Computed properties of GeSn2C3 (C2/m)

GeSn2C3 was modelled from GeSi2C3 (C2/m; itself made from Si by substitution) by replacing Si by Sn.

PBEsol: plane-wave DFT (GPAW), gave the structure
PET-OMAD-S: machine-learned potential, relaxed for itself

Computing times, on virtual CPUs of a shared server
Method | k-points | One run
PBEsol (GPAW) | 11×6×11 | 12 min on 8 CPUs
SCAN (VASP) | 11×6×11 | not given
PET-OMAD-S | n/a | under 1 s on 1 CPU
One run is the wall time to compute the 12-atom cell from scratch, at fixed geometry with those k-points, plus any analysis of its bands, orbitals and charges, which differs between methods.

An atom moved by 0.8 Å as the cell relaxed, so its bonds may not be those that it was built with. The cell's proportions changed by 31% as it relaxed. A machine-learned potential finds that this structure, once disturbed, distorts and gains at least 178 meV per atom. The density of states is a broadened average over interpolated bands, and can be 20% or more from the value at the Fermi level itself. The formation energy's elemental references include diamond-cubic C.

The crystal is monoclinic (C2/m). Its primitive cell in POSCAR format:
GeSn2C3
1.0
0 2.7385 0
-2.6691 0 5.8001
11.2789 -1.3693 -0.1376
C Sn Ge
6 4 2
Direct
0.6772 0.3686 0.3545
0.9934 0.3892 0.9869
0.8157 0.7235 0.6314
0.1843 0.2765 0.3686
0.0066 0.6108 0.0131
0.3228 0.6314 0.6455
0.5556 0.2498 0.1112
0.8854 0.1307 0.7707
0.1146 0.8693 0.2293
0.4444 0.7502 0.8888
0.7213 0.7285 0.4425
0.2787 0.2715 0.5575

Property | Method and value
Formation energy (eV/atom) | PBEsol gives 0.872, PET-OMAD-S gives 0.877
Volume per atom (Å³) | PBEsol gives 14.85, PET-OMAD-S gives 15.33
Density of states within 0.4 eV of E_F (states/eV per atom) | PBEsol gives 0.30

It has no band gap in PBEsol, and the states at the Fermi level are mainly Sn p and C p. Local-orbital PBE in the program CP2K has no result, as its relaxation didn't settle in 14 steps.

At 0 K, PET-OMAD-S finds it unstable against strain. In PBEsol it is unstable against its elements.